Crystal record: TiZrVC2 (R3m)

TiZrVC2 was modelled from TiTaVC2 (R3m; itself made from Ta2VC2 by substitution) by replacing Ta by Zr.

The geometry is from PBEsol (420 eV cutoff) under symmetry constraints. Values from the machine-learned potential PET-OMat-S follow a separate relaxation.

Computing times, on virtual CPUs of a shared Intel Xeon (Granite Rapids) server
Method | k-points | One run
PBEsol | 14×14×14 | 2.1 min on 1 CPU
PET-OMat-S | n/a | under 1 s on 1 CPU
One run is the wall time to compute the 5-atom cell from scratch, at fixed geometry with those k-points, plus any analysis of its bands, orbitals and charges, which differs between methods.

The formation energy's elemental references include diamond-cubic C. The plasma energy is the unscreened one, from the bands' slopes on the Fermi surface, which was sampled on a fine grid of its own, and not on the k-mesh. It is not the plasmon's energy, which is shifted by transitions between bands. Among metals that have been measured, Drude fits to optical data mostly come within 10% of such values for simple and noble metals. They are up to about 40% lower for transition metals and their compounds, and lower still for strongly correlated ones. The mean over directions is a root mean square. The resistivity is only the part that phonons cause in a perfect, ordered crystal, by the Boltzmann equation with harmonic phonons and no thermal expansion. In tests, half of 39 compounds measured 1.2 to 2 times PBEsol's, in part from their defects. A third measured more, carbides often several times as much, and a few somewhat less. The mean over directions is the inverse of the mean conductivity, and is near a polycrystal's value.

{"space_group": "R3m (No. 160, hexagonal axes)", "abc_angstrom": [3.097, 3.097, 22.083], "angles": [90, 90, 120], "sites": [["C", "3a", 0, 0, 0.3833], ["C", "3a", 0, 0, 0.6118], ["Ti", "3a", 0, 0, 0.2312], ["V", "3a", 0, 0, 0.9989], ["Zr", "3a", 0, 0, 0.7748]]}

Formation energy (eV/atom): PBEsol gives −0.619, PET-OMat-S gives −0.580
Volume per atom (Å³): PBEsol gives 12.23, PET-OMat-S gives 12.61
Resistivity from phonons at 300 K (mean over directions), in μΩ cm: PBEsol gives 26.2
Drude plasma energy (mean over directions), in eV: PBEsol gives 3.61

It has no band gap in PBEsol, and the states at the Fermi level are mainly Ti d, Zr d and V d.

At 0 K, PBEsol finds no imaginary vibration in a supercell of 135 atoms.